Relaxed structures: AlTaO4

In AlTaO4, every Al atom was replaced by Sc, La or Lu. Each began in the structure of AlTaO4, and the atoms and the lattice relaxed within its symmetry.

AlTaO4 (P-4m2), unstable to distortion according to a learned potential, relaxed in PBE (Quantum ESPRESSO):
{"group": "P-4m2", "cell": {"a": 3.405, "c": 5.199}, "sites": [["Al", "1c", 0.5, 0.5, 0.5], ["O", "2g", 0, 0.5, 0.1668], ["O", "2g", 0, 0.5, 0.6689], ["Ta", "1a", 0, 0, 0]]}

ScTaO4 (P-4m2), held on the lattice of AlTaO4, relaxed in PBE (Quantum ESPRESSO):
{"group": "P-4m2", "cell": {"a": 3.405, "c": 5.199}, "sites": [["O", "2g", 0, 0.5, 0.183], ["O", "2g", 0, 0.5, 0.7111], ["Sc", "1c", 0.5, 0.5, 0.5], ["Ta", "1a", 0, 0, 0]]}
